Crystal record: Ba2SbNbO6 (P4/mmm)

The starting structure is that of SrTiO3 (Pm-3m), with Ti replaced by equal parts of Sb and Nb and Sr replaced by Ba in one ordered arrangement.

PBE: plane-wave DFT (VASP), gave the structure
MACE-MPA-0: machine-learned potential, relaxed for itself

Computing times, on virtual CPUs of a shared server
Method | k-points | One run
PBE (VASP) | 7×7×4 | 2.3 min on 1 CPU
rSCAN (VASP) | 7×7×4 | 2.5 min on 4 CPUs
MACE-MPA-0 | n/a | under 1 s on 1 CPU
One run is the wall time to compute the 10-atom cell from scratch, at fixed geometry with those k-points, plus any analysis of its bands, orbitals and charges, which differs between methods.

A machine-learned potential finds that this structure, once disturbed, distorts and gains at least 32 meV per atom. The density of states is a broadened average over interpolated bands, and can be 20% or more from the value at the Fermi level itself. The orbitals' densities at the program's own Fermi level add up to more than the PBE density of states. Two such values in three are over 10% too low, and some by half.

The crystal is tetragonal (P4/mmm). Its primitive cell in extended XYZ format, in Å:
10
Lattice="4.2483 0 0 0 4.2483 0 0 0 8.5799" pbc="T T T"
O 0 2.124 0
O 2.124 0 0
O 2.124 2.124 6.24
O 0 2.124 4.29
O 2.124 0 4.29
O 2.124 2.124 2.34
Nb 2.124 2.124 4.29
Sb 2.124 2.124 0
Ba 0 0 6.437
Ba 0 0 2.143

At 0 K, MACE-MPA-0 finds it unstable, with imaginary vibration at the zone centre (down to 130i cm⁻¹).

Method | Formation energy (eV/atom) | Volume per atom (Å³) | Bulk modulus (GPa) | Density of states at E_F (states/eV per atom)
PBE | −2.417 | 15.48 | n/a | 0.14
MACE-MPA-0 | −2.542 | 15.54 | 105 | n/a

It has no band gap in PBE, and the states at the Fermi level are mainly O p and Nb d.